Relaxed structures: InP

Superlattices of InP and GaP were built with (001) interfaces. Each has n planes of In and then n of Ga, and n was varied. Each stands free: its atoms and lattice relaxed, so the two kinds of layer share one in-plane lattice. The two pure crystals are given unstrained, in the same structure.

InP (P42/mnm), relaxed in HSE06:
{"group": "P4_2/mnm", "cell": {"a": 7.2, "c": 4.179}, "sites": [["In", "4f", 0.1779, 0.1779, 0], ["P", "4g", 0.181, 0.819, 0]]}

InGaP2 (Cmmm), 1 + 1 superlattice, relaxed in HSE06:
{"group": "Cmmm", "cell": {"a": 9.618, "b": 10.05, "c": 4.01}, "sites": [["Ga", "4g", 0.1735, 0, 0], ["In", "4j", 0, 0.3206, 0.5], ["P", "4h", 0.1923, 0.5, 0.5], ["P", "4i", 0, 0.1706, 0]]}

InGaP2 (Cmmm), 1 + 1 superlattice, relaxed in PBEsol:
{"group": "Cmmm", "cell": {"a": 9.568, "b": 10.023, "c": 3.992}, "sites": [["Ga", "4g", 0.1738, 0, 0], ["In", "4j", 0, 0.3205, 0.5], ["P", "4h", 0.1923, 0.5, 0.5], ["P", "4i", 0, 0.1702, 0]]}

InGaP2 (Cmmm), 1 + 1 superlattice, relaxed in r2SCAN:
{"group": "Cmmm", "cell": {"a": 9.597, "b": 10.056, "c": 4.007}, "sites": [["Ga", "4g", 0.173, 0, 0], ["In", "4j", 0, 0.3208, 0.5], ["P", "4h", 0.1933, 0.5, 0.5], ["P", "4i", 0, 0.1706, 0]]}

InGaP2 (P-421m), 2 + 2 superlattice, relaxed in HSE06:
{"group": "P-42_1m", "cell": {"a": 6.915, "c": 8.071}, "sites": [["Ga", "4e", 0.1738, 0.3262, 0.117], ["In", "4e", 0.1802, 0.3198, 0.6322], ["P", "4e", 0.1737, 0.6737, 0.1101], ["P", "4e", 0.1922, 0.6922, 0.6397]]}

InGaP2 (P-421m), 2 + 2 superlattice, relaxed in PBEsol:
{"group": "P-42_1m", "cell": {"a": 6.886, "c": 8.038}, "sites": [["Ga", "4e", 0.1738, 0.3262, 0.1167], ["In", "4e", 0.1805, 0.3195, 0.6324], ["P", "4e", 0.1733, 0.6733, 0.1095], ["P", "4e", 0.1925, 0.6925, 0.6403]]}

InGaP2 (P-421m), 2 + 2 superlattice, relaxed in r2SCAN:
{"group": "P-42_1m", "cell": {"a": 6.904, "c": 8.075}, "sites": [["Ga", "4e", 0.1734, 0.3266, 0.1166], ["In", "4e", 0.1801, 0.3199, 0.6325], ["P", "4e", 0.174, 0.674, 0.1094], ["P", "4e", 0.1935, 0.6935, 0.6406]]}

InGaP2 (Cmmm), 3 + 3 superlattice, relaxed in HSE06:
{"group": "Cmmm", "cell": {"a": 9.702, "b": 9.84, "c": 12.133}, "sites": [["Ga", "4j", 0, 0.3251, 0.5], ["Ga", "8o", 0.1742, 0, 0.3446], ["In", "4g", 0.1801, 0, 0], ["In", "8n", 0, 0.3202, 0.1778], ["P", "4h", 0.1767, 0.5, 0.5], ["P", "4i", 0, 0.1898, 0], ["P", "8n", 0, 0.1744, 0.3479], ["P", "8o", 0.1918, 0.5, 0.1817]]}

InGaP2 (Cmmm), 3 + 3 superlattice, relaxed in PBEsol:
{"group": "Cmmm", "cell": {"a": 9.655, "b": 9.801, "c": 12.086}, "sites": [["Ga", "4j", 0, 0.3253, 0.5], ["Ga", "8o", 0.1742, 0, 0.345], ["In", "4g", 0.1805, 0, 0], ["In", "8n", 0, 0.32, 0.1783], ["P", "4h", 0.1764, 0.5, 0.5], ["P", "4i", 0, 0.1901, 0], ["P", "8n", 0, 0.1741, 0.3485], ["P", "8o", 0.1921, 0.5, 0.1823]]}

InGaP2 (Cmmm), 3 + 3 superlattice, relaxed in r2SCAN:
{"group": "Cmmm", "cell": {"a": 9.68, "b": 9.826, "c": 12.143}, "sites": [["Ga", "4j", 0, 0.3254, 0.5], ["Ga", "8o", 0.1738, 0, 0.3452], ["In", "4g", 0.1801, 0, 0], ["In", "8n", 0, 0.3203, 0.1784], ["P", "4h", 0.1772, 0.5, 0.5], ["P", "4i", 0, 0.1911, 0], ["P", "8n", 0, 0.1747, 0.3487], ["P", "8o", 0.1931, 0.5, 0.1825]]}

GaP (P42/mnm), relaxed in HSE06:
{"group": "P4_2/mnm", "cell": {"a": 6.673, "c": 3.868}, "sites": [["Ga", "4f", 0.176, 0.176, 0], ["P", "4g", 0.1827, 0.8173, 0]]}

GaP (P42/mnm), relaxed in PBEsol:
{"group": "P4_2/mnm", "cell": {"a": 6.643, "c": 3.849}, "sites": [["Ga", "4f", 0.1761, 0.1761, 0], ["P", "4g", 0.1826, 0.8174, 0]]}
